Computed properties of Sc2TaAsN4 (P-6m2)

Sc2TaAsN4 was derived from Sc2TaSbN4 (P-6m2; itself made from ScTaN2 by substitution) by replacing Sb by As.

The geometry is from PBE (VASP, 520 eV cutoff) under symmetry constraints. Values from the machine-learned potential PET-MAD-S 1.6 follow a separate relaxation.

Computing times, on virtual CPUs of a shared server
Method | k-points | One run
PBE (VASP) | 13×13×3 | 1.9 min on 1 CPU
PET-MAD-S 1.6 | n/a | under 1 s on 1 CPU
One run is the wall time to compute the 8-atom cell from scratch, at fixed geometry with those k-points, plus any analysis of its bands, orbitals and charges, which differs between methods.

A machine-learned potential finds that this structure, once disturbed, distorts and gains at least 109 meV per atom. The density of states is a broadened average over interpolated bands, and can be 20% or more from the value at the Fermi level itself.

The crystal is hexagonal, P-6m2 (No. 187), with a = 3.122 Å, c = 10.770 Å. Its sites are N 2i (2/3, 1/3, 0.1363), 2h (1/3, 2/3, 0.3774); Sc 2g (0, 0, 0.2554); As 1c (1/3, 2/3, 0); Ta 1f (2/3, 1/3, 1/2).

Property | Method and value
Formation energy (eV/atom) | PBE gives −0.975, PET-MAD-S 1.6 gives −1.157
Volume per atom (Å³) | PBE gives 11.36, PET-MAD-S 1.6 gives 11.11
Density of states at E_F (states/eV per atom) | PBE gives 0.08

It has no band gap in PBE, and the states at the Fermi level are mainly N p, Sc d and Ta d.

At 0 K, PET-MAD-S 1.6 finds it unstable, with imaginary vibration at the zone centre (down to 115i cm⁻¹).